In2Al3As3Bi2 (R3m)

This crystal was modelled from In2Al3As3Sb2 (R3m; itself made from AlAs by substitution) by replacing Sb by Bi.

Our DFT code relaxed the cell in r2SCAN, with our DFT code's soft PAW datasets, plane waves to 500 eV, Gaussian smearing of 0.1 eV. A copy was also relaxed with PBEsol (our DFT code) and the machine-learned potential PET-OMat-S.

Computing times, on virtual CPUs of a shared AMD EPYC server
Method | k-points | One run
r2SCAN (our DFT code) | 8×8×8 | 3.3 min on 1 CPU
PBEsol (our DFT code) | 8×8×8 | 2.1 min on 1 CPU
MN15-L (VASP) | 8×8×8 | not given
rSCAN (VASP) | 8×8×8 | not given
HSE06 (our DFT code) | 8×8×8 | 82 s on 16 CPUs
PET-OMat-S | n/a | under 1 s on 1 CPU
One run is the wall time to compute the 10-atom cell from scratch, at fixed geometry with those k-points, plus any analysis of its bands, orbitals and charges, which differs between methods.

A machine-learned potential finds that this structure, once disturbed, distorts and gains at least 14 meV per atom. The density of states is a broadened average over interpolated bands, and can be 20% or more from the value at the Fermi level itself.

Property | Method and value
Formation energy (eV/atom) | r2SCAN gives −0.228, PBEsol gives −0.081, PET-OMat-S gives −0.108
Volume per atom (Å³) | r2SCAN gives 28.52, PBEsol gives 28.25, PET-OMat-S gives 29.36
Bulk modulus (GPa) | PET-OMat-S gives 43
Density of states at E_F (states/eV per atom) | r2SCAN gives 0.08, PBEsol gives 0.16
Highest phonon at Γ (cm⁻¹) | r2SCAN gives 337, PBEsol gives 329, PET-OMat-S gives 324

It has no band gap in r2SCAN. It has none in HSE06 either.

At 0 K, r2SCAN finds no imaginary vibration at the zone centre, though PET-OMat-S finds a vibration that is very soft or unstable.

The crystal is trigonal (R3m). Its primitive cell in extended XYZ format, in Å:
10
Lattice="-2.1447 3.7147 0 2.1447 3.7147 0 -2.1447 -1.2382 -17.8998" pbc="T T T"
Al 0 2.476 -17.816
Al 0 2.476 -7.287
Al -2.145 1.238 -14.642
As 0 4.953 -0.609
As -2.145 3.715 -7.966
As 0 2.476 -15.339
In 0 4.953 -3.248
In -2.145 3.715 -10.611
Bi 0 2.476 -4.549
Bi -2.145 1.238 -11.907